Computed properties of BaSrSi4 (P2/m)

The starting structure is that of BaSi2 (P-3m1), with 1/2 of the Ba replaced by Sr in one ordered arrangement.

The geometry is from PBEsol (VASP, 450 eV cutoff) under symmetry constraints. Values from the machine-learned potential PET-MAD-S 1.6 follow a separate relaxation.

Computing times, on virtual CPUs of a shared server
Method | k-points | One run
PBEsol (VASP) | 7×9×5 | not given
rSCAN (GPAW) | 7×9×5 | 5.6 min on 2 CPUs
PET-MAD-S 1.6 | n/a | under 1 s on 1 CPU
One run is the wall time to compute the 6-atom cell from scratch, at fixed geometry with those k-points, plus any analysis of its bands, orbitals and charges, which differs between methods.

The density of states is a broadened average over interpolated bands, and can be 20% or more from the value at the Fermi level itself.

{"space_group": "P2/m (No. 10)", "abc_angstrom": [5.129, 4.008, 6.946], "angles": [90, 90.21, 90], "sites": [["Si", "2n", 0.4204, 0.5, 0.162], ["Si", "2m", 0.5556, 0, 0.3295], ["Sr", "1a", 0, 0, 0], ["Ba", "1f", 0, 0.5, 0.5]]}

At 0 K, local-orbital LDA in the program SIESTA finds no imaginary vibration at the zone centre.

Property | PBEsol | PET-MAD-S 1.6
Formation energy (eV/atom) | −0.404 | −0.416
Volume per atom (Å³) | 23.80 | 24.51
Bulk modulus (GPa) | n/a | 51
Density of states at E_F (states/eV per atom) | 0.28 | n/a
Highest phonon at Γ (cm⁻¹) | n/a | 410

It has no band gap in PBEsol.